Trigonal Ga2SbB3N6 from first principles

This crystal was modelled from Ga2AlB3N6 (P3m1; itself made from GaN by substitution) by replacing Al by Sb.

Method
The geometry is from PBE (Quantum ESPRESSO, 80 Ry cutoff) under symmetry constraints. Values from the machine-learned potential PET-OMat-S follow a separate relaxation.

Computing times, on virtual CPUs of a shared server
Method | k-points | One run
PBE (Quantum ESPRESSO) | 12×12×2 | 2.9 min on 8 CPUs
revTPSS (VASP) | 12×12×2 | not given
PET-OMat-S | n/a | under 1 s on 1 CPU
One run is the wall time to compute the 12-atom cell from scratch, at fixed geometry with those k-points, plus any analysis of its bands, orbitals and charges, which differs between methods.

A machine-learned potential finds that this structure, once disturbed, distorts and gains at least 73 meV per atom. The density of states is a broadened average over interpolated bands, and can be 20% or more from the value at the Fermi level itself.

Properties
Property | Method and value
Formation energy (eV/atom) | PBE gives −0.103, PET-OMat-S gives −0.169
Volume per atom (Å³) | PBE gives 9.54, PET-OMat-S gives 9.45
Density of states within 0.4 eV of E_F (states/eV per atom) | PBE gives 0.14

It has no band gap in PBE, and the states at the Fermi level are mainly N p.

Stability
At 0 K, PET-OMat-S finds it unstable against strain.

Structure
The crystal is trigonal (P3m1). Its primitive cell in POSCAR format:
Ga2SbB3N6
1.0
2.891 0 0
-1.4455 2.5037 0
0 0 15.8195
B N Sb Ga
3 6 1 2
Direct
0.6667 0.3333 0.6952
0 0 0.8272
0.6667 0.3333 0.9584
0 0 0.3088
0.6667 0.3333 0.0536
0 0 0.6628
0.6667 0.3333 0.4852
0 0 0.9253
0.6667 0.3333 0.7935
0 0 0.14
0.6667 0.3333 0.3617
0 0 0.5383